Relaxed structures: GaAlSbBi

In GaAlSbBi, one Sb atom in 7 was replaced by Si, Ge or Se. All runs used one cell of 28 atoms, in which the atoms and the lattice relaxed.

Si substituting for Sb in GaAlSbBi (R3m), 1 in 7, relaxed in PBE (GPAW):
{"group": "R3", "cell": {"a": 11.709, "c": 21.833}, "sites": [["Al", "3a", 0, 0, 0.9885], ["Al", "9b", 0.0461, 0.2367, 0.6634], ["Al", "9b", 0.1418, 0.7148, 0.9976], ["Bi", "3a", 0, 0, 0.3755], ["Bi", "9b", 0.0458, 0.2341, 0.0416], ["Bi", "9b", 0.1428, 0.7131, 0.3777], ["Ga", "3a", 0, 0, 0.5021], ["Ga", "9b", 0.0491, 0.2383, 0.1689], ["Ga", "9b", 0.1582, 0.7099, 0.5055], ["Sb", "9b", 0.0514, 0.2415, 0.5404], ["Sb", "9b", 0.141, 0.7165, 0.8744], ["Si", "3a", 0, 0, 0.8752]]}

Ge substituting for Sb in GaAlSbBi (R3m), 1 in 7, relaxed in PBE (GPAW) (doubtful):
{"group": "R3", "cell": {"a": 11.727, "c": 21.874}, "sites": [["Al", "3a", 0, 0, 0.0096], ["Al", "9b", 0.0481, 0.8087, 0.6694], ["Al", "9b", 0.1429, 0.43, 0.0032], ["Bi", "3a", 0, 0, 0.6245], ["Bi", "9b", 0.0466, 0.8092, 0.2893], ["Bi", "9b", 0.1443, 0.4316, 0.6248], ["Ga", "3a", 0, 0, 0.4978], ["Ga", "9b", 0.044, 0.8227, 0.1616], ["Ga", "9b", 0.1436, 0.4284, 0.4977], ["Ge", "3a", 0, 0, 0.1244], ["Sb", "9b", 0.0491, 0.8077, 0.7924], ["Sb", "9b", 0.1433, 0.4259, 0.1262]]}

Se substituting for Sb in GaAlSbBi (R3m), 1 in 7, relaxed in PBE (GPAW):
{"group": "R3", "cell": {"a": 11.814, "c": 21.944}, "sites": [["Al", "3a", 0, 0, 0.009], ["Al", "9b", 0.0463, 0.8085, 0.6672], ["Al", "9b", 0.1409, 0.4275, 0.0024], ["Bi", "3a", 0, 0, 0.6242], ["Bi", "9b", 0.0461, 0.8115, 0.2912], ["Bi", "9b", 0.1457, 0.4313, 0.6267], ["Ga", "3a", 0, 0, 0.4981], ["Ga", "9b", 0.0472, 0.8085, 0.1641], ["Ga", "9b", 0.1459, 0.4299, 0.4991], ["Sb", "9b", 0.0498, 0.8117, 0.7897], ["Sb", "9b", 0.1406, 0.4281, 0.1245], ["Se", "3a", 0, 0, 0.124]]}
